Relaxed structures: K2Li2SeTe

In K2Li2SeTe, one Te atom in 4 was replaced by P, Sb or Bi. All runs used one cell of 24 atoms, in which the atoms and the lattice relaxed.

K2Li2SeTe (P4mm), relaxed in r2SCAN+D3(BJ):
{"group": "P4mm", "cell": {"a": 4.617, "c": 7.416}, "sites": [["K", "1a", 0, 0, 0.0002], ["K", "1b", 0.5, 0.5, 0.6805], ["Li", "2c", 0, 0.5, 0.3172], ["Se", "1b", 0.5, 0.5, 0.1343], ["Te", "1a", 0, 0, 0.5285]]}

K2Li2SeTe (P4mm), relaxed in HISS:
{"group": "P4mm", "cell": {"a": 4.656, "c": 7.508}, "sites": [["K", "1a", 0, 0, 0.0005], ["K", "1b", 0.5, 0.5, 0.6791], ["Li", "2c", 0, 0.5, 0.3175], ["Se", "1b", 0.5, 0.5, 0.1365], ["Te", "1a", 0, 0, 0.527]]}

P substituting for Te in K2Li2SeTe (P4mm), 1 in 4, spin-polarized, relaxed in r2SCAN:
{"group": "I4mm", "cell": {"a": 9.212, "c": 14.993}, "sites": [["K", "2a", 0, 0, 0.0058], ["K", "2a", 0, 0, 0.5024], ["K", "4b", 0, 0.5, 0.4975], ["K", "8c", 0.2443, 0.2443, 0.1608], ["Li", "8d", 0, 0.2382, 0.3402], ["Li", "8d", 0, 0.2486, 0.8407], ["P", "2a", 0, 0, 0.2412], ["Se", "8c", 0.2498, 0.2498, 0.4319], ["Te", "2a", 0, 0, 0.7341], ["Te", "4b", 0, 0.5, 0.2355]]}

P substituting for Te in K2Li2SeTe (P4mm), 1 in 4, spin-polarized, relaxed in PBEsol:
{"group": "I4mm", "cell": {"a": 9.119, "c": 14.844}, "sites": [["K", "2a", 0, 0, 0.0068], ["K", "2a", 0, 0, 0.5021], ["K", "4b", 0, 0.5, 0.4975], ["K", "8c", 0.2441, 0.2441, 0.1617], ["Li", "8d", 0, 0.2382, 0.339], ["Li", "8d", 0, 0.2483, 0.8408], ["P", "2a", 0, 0, 0.2426], ["Se", "8c", 0.2499, 0.2499, 0.9318], ["Te", "2a", 0, 0, 0.7335], ["Te", "4b", 0, 0.5, 0.2354]]}

P substituting for Te in K2Li2SeTe (P4mm), 1 in 4, spin-polarized, relaxed in r2SCAN+D3(BJ):
{"group": "I4mm", "cell": {"a": 9.115, "c": 14.828}, "sites": [["K", "2a", 0, 0, 0.0068], ["K", "2a", 0, 0, 0.5025], ["K", "4b", 0, 0.5, 0.4981], ["K", "8c", 0.2441, 0.2441, 0.1599], ["Li", "8d", 0, 0.2382, 0.3401], ["Li", "8d", 0, 0.2485, 0.8409], ["P", "2a", 0, 0, 0.2406], ["Se", "8c", 0.2499, 0.2499, 0.4325], ["Te", "2a", 0, 0, 0.7336], ["Te", "4b", 0, 0.5, 0.2353]]}

P substituting for Te in K2Li2SeTe (P4mm), 1 in 4, spin-polarized, relaxed in HISS:
{"group": "I4mm", "cell": {"a": 9.19, "c": 15.035}, "sites": [["K", "2a", 0, 0, 0.0057], ["K", "2a", 0, 0, 0.5028], ["K", "4b", 0, 0.5, 0.498], ["K", "8c", 0.2451, 0.2451, 0.1603], ["Li", "8d", 0, 0.2391, 0.3407], ["Li", "8d", 0, 0.2489, 0.8407], ["P", "2a", 0, 0, 0.2405], ["Se", "8c", 0.2497, 0.2497, 0.4315], ["Te", "2a", 0, 0, 0.7347], ["Te", "4b", 0, 0.5, 0.2356]]}

Sb substituting for Te in K2Li2SeTe (P4mm), 1 in 4, spin-polarized, relaxed in r2SCAN:
{"group": "I4mm", "cell": {"a": 9.294, "c": 15.211}, "sites": [["K", "2a", 0, 0, 0.4996], ["K", "2a", 0, 0, 0.9978], ["K", "4b", 0, 0.5, 0.0007], ["K", "8c", 0.2486, 0.2486, 0.6585], ["Li", "8d", 0, 0.249, 0.3439], ["Li", "8d", 0, 0.2501, 0.8412], ["Sb", "2a", 0, 0, 0.2321], ["Se", "8c", 0.2498, 0.2498, 0.4324], ["Te", "2a", 0, 0, 0.7366], ["Te", "4b", 0, 0.5, 0.2365]]}

Sb substituting for Te in K2Li2SeTe (P4mm), 1 in 4, spin-polarized, relaxed in PBEsol (doubtful):
{"group": "I4mm", "cell": {"a": 9.152, "c": 15.182}, "sites": [["K", "2a", 0, 0, 0.5001], ["K", "2a", 0, 0, 0.9996], ["K", "4b", 0, 0.5, 0.0008], ["K", "8c", 0.2487, 0.2487, 0.6581], ["Li", "8d", 0, 0.2476, 0.3437], ["Li", "8d", 0, 0.2497, 0.8413], ["Sb", "2a", 0, 0, 0.2318], ["Se", "8c", 0.25, 0.25, 0.4326], ["Te", "2a", 0, 0, 0.736], ["Te", "4b", 0, 0.5, 0.2359]]}

Sb substituting for Te in K2Li2SeTe (P4mm), 1 in 4, spin-polarized, relaxed in r2SCAN+D3(BJ):
{"group": "I4mm", "cell": {"a": 9.193, "c": 15.051}, "sites": [["K", "2a", 0, 0, 0.5001], ["K", "2a", 0, 0, 0.9981], ["K", "4b", 0, 0.5, 0.0011], ["K", "8c", 0.2486, 0.2486, 0.6576], ["Li", "8d", 0, 0.2489, 0.3439], ["Li", "8d", 0, 0.2501, 0.8413], ["Sb", "2a", 0, 0, 0.2317], ["Se", "8c", 0.2498, 0.2498, 0.433], ["Te", "2a", 0, 0, 0.7361], ["Te", "4b", 0, 0.5, 0.2361]]}

Sb substituting for Te in K2Li2SeTe (P4mm), 1 in 4, spin-polarized, relaxed in HISS:
{"group": "I4mm", "cell": {"a": 9.269, "c": 15.259}, "sites": [["K", "2a", 0, 0, 0.4995], ["K", "2a", 0, 0, 0.9982], ["K", "4b", 0, 0.5, 0.0011], ["K", "8c", 0.2481, 0.2481, 0.658], ["Li", "8d", 0, 0.2497, 0.3442], ["Li", "8d", 0, 0.2501, 0.8412], ["Sb", "2a", 0, 0, 0.232], ["Se", "8c", 0.2497, 0.2497, 0.432], ["Te", "2a", 0, 0, 0.737], ["Te", "4b", 0, 0.5, 0.2367]]}

Bi substituting for Te in K2Li2SeTe (P4mm), 1 in 4, spin-polarized, relaxed in r2SCAN:
{"group": "I4mm", "cell": {"a": 9.309, "c": 15.269}, "sites": [["Bi", "2a", 0, 0, 0.2295], ["K", "2a", 0, 0, 0.4991], ["K", "2a", 0, 0, 0.9956], ["K", "4b", 0, 0.5, 0.0015], ["K", "8c", 0.247, 0.247, 0.658], ["Li", "8d", 0, 0.2507, 0.8413], ["Li", "8d", 0, 0.251, 0.3447], ["Se", "8c", 0.2496, 0.2496, 0.4326], ["Te", "2a", 0, 0, 0.7373], ["Te", "4b", 0, 0.5, 0.2368]]}

Bi substituting for Te in K2Li2SeTe (P4mm), 1 in 4, spin-polarized, relaxed in PBEsol (doubtful):
{"group": "I4mm", "cell": {"a": 9.167, "c": 15.253}, "sites": [["Bi", "2a", 0, 0, 0.2293], ["K", "2a", 0, 0, 0.4994], ["K", "2a", 0, 0, 0.9973], ["K", "4b", 0, 0.5, 0.0016], ["K", "8c", 0.2468, 0.2468, 0.6575], ["Li", "8d", 0, 0.2499, 0.3447], ["Li", "8d", 0, 0.2503, 0.8415], ["Se", "8c", 0.2498, 0.2498, 0.4328], ["Te", "2a", 0, 0, 0.737], ["Te", "4b", 0, 0.5, 0.236]]}

Bi substituting for Te in K2Li2SeTe (P4mm), 1 in 4, spin-polarized, relaxed in r2SCAN+D3(BJ):
{"group": "I4mm", "cell": {"a": 9.209, "c": 15.105}, "sites": [["Bi", "2a", 0, 0, 0.2292], ["K", "2a", 0, 0, 0.4998], ["K", "2a", 0, 0, 0.9958], ["K", "4b", 0, 0.5, 0.0019], ["K", "8c", 0.2469, 0.2469, 0.6572], ["Li", "8d", 0, 0.2507, 0.8415], ["Li", "8d", 0, 0.2508, 0.3447], ["Se", "8c", 0.2497, 0.2497, 0.4331], ["Te", "2a", 0, 0, 0.7368], ["Te", "4b", 0, 0.5, 0.2363]]}

Bi substituting for Te in K2Li2SeTe (P4mm), 1 in 4, spin-polarized, relaxed in HISS:
{"group": "I4mm", "cell": {"a": 9.286, "c": 15.314}, "sites": [["Bi", "2a", 0, 0, 0.2297], ["K", "2a", 0, 0, 0.4989], ["K", "2a", 0, 0, 0.9961], ["K", "4b", 0, 0.5, 0.0018], ["K", "8c", 0.2465, 0.2465, 0.6575], ["Li", "8d", 0, 0.2506, 0.8413], ["Li", "8d", 0, 0.2516, 0.345], ["Se", "8c", 0.2496, 0.2496, 0.4321], ["Te", "2a", 0, 0, 0.7377], ["Te", "4b", 0, 0.5, 0.237]]}
